Relaxed structures: Si2CGe

In Si2CGe, one Ge atom in 9 was replaced by P, Sb or Bi. All runs used one cell of 36 atoms, in which the atoms and the lattice relaxed.

P substituting for Ge in Si2CGe (P3m1), 1 in 9, relaxed in PBEsol (VASP):
{"group": "R3m", "cell": {"a": 10.238, "c": 17.701}, "sites": [["C", "9b", 0.2208, 0.1104, 0.3447], ["C", "9b", 0.2213, 0.1106, 0.6806], ["C", "9b", 0.2214, 0.1107, 0.0164], ["Ge", "3a", 0, 0, 0.5079], ["Ge", "3a", 0, 0, 0.8438], ["Ge", "18c", 0.0008, 0.332, 0.5094], ["P", "3a", 0, 0, 0.1799], ["Si", "3a", 0, 0, 0.0453], ["Si", "3a", 0, 0, 0.3739], ["Si", "3a", 0, 0, 0.7098], ["Si", "9b", 0.2203, 0.1102, 0.2368], ["Si", "9b", 0.2205, 0.1102, 0.5732], ["Si", "9b", 0.2215, 0.1108, 0.9082], ["Si", "18c", 0.0005, 0.3343, 0.0422]]}

Sb substituting for Ge in Si2CGe (P3m1), 1 in 9, relaxed in PBEsol (VASP):
{"group": "R3m", "cell": {"a": 10.307, "c": 17.888}, "sites": [["C", "9b", 0.2213, 0.4425, 0.6788], ["C", "9b", 0.2213, 0.4426, 0.0153], ["C", "9b", 0.2221, 0.4441, 0.3476], ["Ge", "3a", 0, 0, 0.5102], ["Ge", "3a", 0, 0, 0.8434], ["Ge", "18c", 0.003, 0.3356, 0.176], ["Sb", "3a", 0, 0, 0.1749], ["Si", "3a", 0, 0, 0.0318], ["Si", "3a", 0, 0, 0.3765], ["Si", "3a", 0, 0, 0.7098], ["Si", "9b", 0.2138, 0.4276, 0.9095], ["Si", "9b", 0.2213, 0.1106, 0.574], ["Si", "9b", 0.2216, 0.4432, 0.5717], ["Si", "18c", 0.0003, 0.3342, 0.3761]]}

Bi substituting for Ge in Si2CGe (P3m1), 1 in 9, relaxed in PBEsol (VASP):
{"group": "R3m", "cell": {"a": 10.298, "c": 17.979}, "sites": [["Bi", "3a", 0, 0, 0.1712], ["C", "9b", 0.2203, 0.4405, 0.6778], ["C", "9b", 0.2211, 0.4423, 0.0164], ["C", "9b", 0.2217, 0.4435, 0.348], ["Ge", "3a", 0, 0, 0.511], ["Ge", "3a", 0, 0, 0.8434], ["Ge", "18c", 0.0038, 0.335, 0.1759], ["Si", "3a", 0, 0, 0.0244], ["Si", "3a", 0, 0, 0.3776], ["Si", "3a", 0, 0, 0.7099], ["Si", "9b", 0.2117, 0.4233, 0.9115], ["Si", "9b", 0.2213, 0.4426, 0.5714], ["Si", "9b", 0.2213, 0.1107, 0.5748], ["Si", "18c", 0.0005, 0.3347, 0.3762]]}
